Relaxed structures: CdHfO3

One point defect at a time was put into CdHfO3: O vacancy; Hf vacancy; Cd vacancy. The perfect cell has 70 atoms. Its lattice was held, and the atoms relaxed.

A neutral O vacancy in CdHfO3 (R3c), 70-atom cell, relaxed in PBEsol:
69
Lattice="-5.5239 -6.3785 -4.792 -8.2859 1.5946 4.792 -2.762 7.9731 -4.792" pbc="T T T"
Cd -8.272 1.613 -7.808
O -7.135 -2.918 -5.873
O -7.652 0.071 -5.87
O -9.893 1.853 -5.904
O -7.223 2.886 -5.877
O -12.747 2.871 -5.849
O -4.911 4.827 -5.846
Cd -11.021 0.009 -5.493
Cd -5.496 0.004 -5.371
Cd -8.273 4.786 -5.382
Hf -8.276 1.611 -4.555
Hf -5.494 -3.191 -4.533
Hf -13.795 1.592 -4.515
Hf -5.514 6.395 -4.537
O -6.639 -4.523 -3.486
O -9.325 -3.503 -3.5
O -11.688 -1.588 -3.498
O -6.114 -1.534 -3.485
O -14.942 0.245 -3.473
O -9.425 0.219 -3.533
O -3.884 0.254 -3.515
O -6.548 1.292 -3.491
O -14.394 3.238 -3.459
O -8.874 3.276 -3.512
O -12.146 5.005 -3.491
O -6.65 5.06 -3.454
O -9.313 6.077 -3.463
O -3.788 6.089 -3.46
O -6.12 8.029 -3.463
O -12.056 1.284 -3.437
O -3.401 3.273 -3.444
Cd -8.275 -1.618 -3.012
Cd -5.57 3.203 -2.974
Cd -11.015 3.163 -2.901
Hf -11.081 -0.139 -2.259
Hf -8.285 -4.757 -2.143
Hf -5.569 -0.003 -2.122
Hf -13.771 4.79 -2.145
Hf -8.276 4.774 -2.116
Hf -2.761 4.819 -2.106
O -13.195 -3.119 -1.087
O -7.664 -3.109 -1.103
O -9.918 -1.36 -1.102
O -4.389 -1.342 -1.094
O -12.718 -0.279 -1.061
O -7.28 -0.258 -1.078
O -1.712 -0.302 -1.06
O -4.882 1.637 -1.103
O -12.618 3.416 -1.092
O -7.188 3.376 -1.095
O -4.498 4.474 -1.078
O -7.664 6.424 -1.058
O -10.013 4.509 -1.033
O -9.894 8.248 -1.049
Cd -8.805 1.572 -0.935
Cd -11.033 -3.213 -0.591
Cd -2.727 1.603 -0.592
Cd -11.04 6.431 -0.624
Hf -5.574 3.101 0.215
Hf -8.268 -1.566 0.26
Hf -11.073 3.286 0.35
O -12.055 -1.901 1.325
O -8.894 0.007 1.391
O -6.612 1.831 1.377
O -9.373 2.898 1.379
Cd -11.055 0.022 1.799
Cd -5.508 -0.015 1.822
Cd -8.328 4.774 1.81
Hf -8.269 1.588 2.621

A neutral Hf vacancy in CdHfO3 (R3c), 70-atom cell, spin-polarized, relaxed in PBEsol:
{"group": "R3", "cell": {"a": 14.615, "c": 14.376}, "sites": [["Cd", "3a", 0, 0, 0.374], ["Cd", "3a", 0, 0, 0.8229], ["Cd", "9b", 0.0486, 0.2199, 0.594], ["Cd", "9b", 0.0506, 0.2384, 0.0466], ["Cd", "9b", 0.1447, 0.7159, 0.8727], ["Cd", "9b", 0.1455, 0.7128, 0.3701], ["Hf", "3a", 0, 0, 0.1489], ["Hf", "9b", 0.0415, 0.244, 0.8218], ["Hf", "9b", 0.0473, 0.2375, 0.3204], ["Hf", "9b", 0.1377, 0.7119, 0.1428], ["Hf", "9b", 0.1465, 0.7123, 0.6441], ["O", "9b", 0.0044, 0.6893, 0.0737], ["O", "9b", 0.0135, 0.3365, 0.912], ["O", "9b", 0.0201, 0.8904, 0.0764], ["O", "9b", 0.0302, 0.5496, 0.9057], ["O", "9b", 0.0354, 0.5857, 0.2355], ["O", "9b", 0.058, 0.8919, 0.4069], ["O", "9b", 0.0683, 0.5693, 0.579], ["O", "9b", 0.0733, 0.9243, 0.7397], ["O", "9b", 0.1193, 0.3706, 0.4044], ["O", "9b", 0.1232, 0.0214, 0.2394], ["O", "9b", 0.1516, 0.3688, 0.738], ["O", "9b", 0.1565, 0.0858, 0.5776], ["O", "9b", 0.1579, 0.0507, 0.9008], ["O", "9b", 0.1619, 0.4056, 0.0668]]}

A neutral Cd vacancy in CdHfO3 (R3c), 70-atom cell, spin-polarized, relaxed in PBEsol:
{"group": "R3", "cell": {"a": 14.615, "c": 14.376}, "sites": [["Cd", "3a", 0, 0, 0.3758], ["Cd", "9b", 0.0448, 0.2372, 0.0413], ["Cd", "9b", 0.0493, 0.2395, 0.5425], ["Cd", "9b", 0.142, 0.7146, 0.3723], ["Cd", "9b", 0.1429, 0.7158, 0.8731], ["Hf", "3a", 0, 0, 0.1483], ["Hf", "3a", 0, 0, 0.6527], ["Hf", "9b", 0.0457, 0.2311, 0.8167], ["Hf", "9b", 0.0471, 0.2379, 0.315], ["Hf", "9b", 0.1434, 0.7147, 0.1487], ["Hf", "9b", 0.1452, 0.7144, 0.6491], ["O", "9b", 0.0118, 0.6538, 0.7425], ["O", "9b", 0.0235, 0.8916, 0.0783], ["O", "9b", 0.025, 0.3414, 0.9052], ["O", "9b", 0.0287, 0.5491, 0.9091], ["O", "9b", 0.0436, 0.5927, 0.2427], ["O", "9b", 0.0606, 0.8921, 0.4098], ["O", "9b", 0.0634, 0.9279, 0.7341], ["O", "9b", 0.0721, 0.5758, 0.5763], ["O", "9b", 0.1176, 0.369, 0.4081], ["O", "9b", 0.1222, 0.0245, 0.2437], ["O", "9b", 0.1389, 0.0664, 0.5736], ["O", "9b", 0.1551, 0.4046, 0.0741], ["O", "9b", 0.1572, 0.3681, 0.7467], ["O", "9b", 0.1783, 0.0522, 0.9135]]}
